Relaxed structures: Bi2TiAlO6

Hydrostatic pressure was applied to Bi2TiAlO6. The atoms and the lattice relaxed at each pressure.

Bi2TiAlO6 (P4/mmm), at 3 GPa, relaxed in PBE (Quantum ESPRESSO):
{"group": "P4/mmm", "cell": {"a": 3.875, "c": 7.727}, "sites": [["Al", "1b", 0, 0, 0.5], ["Bi", "2h", 0.5, 0.5, 0.2651], ["O", "2e", 0, 0.5, 0.5], ["O", "2f", 0, 0.5, 0], ["O", "2g", 0, 0, 0.2563], ["Ti", "1a", 0, 0, 0]]}

Bi2TiAlO6 (P4/mmm), at 6 GPa, relaxed in PBE (Quantum ESPRESSO):
{"group": "P4/mmm", "cell": {"a": 3.856, "c": 7.685}, "sites": [["Al", "1b", 0, 0, 0.5], ["Bi", "2h", 0.5, 0.5, 0.2646], ["O", "2e", 0, 0.5, 0.5], ["O", "2f", 0, 0.5, 0], ["O", "2g", 0, 0, 0.2564], ["Ti", "1a", 0, 0, 0]]}

Bi2TiAlO6 (P4/mmm), at 9 GPa, relaxed in PBE (Quantum ESPRESSO):
{"group": "P4/mmm", "cell": {"a": 3.839, "c": 7.645}, "sites": [["Al", "1b", 0, 0, 0.5], ["Bi", "2h", 0.5, 0.5, 0.2641], ["O", "2e", 0, 0.5, 0.5], ["O", "2f", 0, 0.5, 0], ["O", "2g", 0, 0, 0.2565], ["Ti", "1a", 0, 0, 0]]}
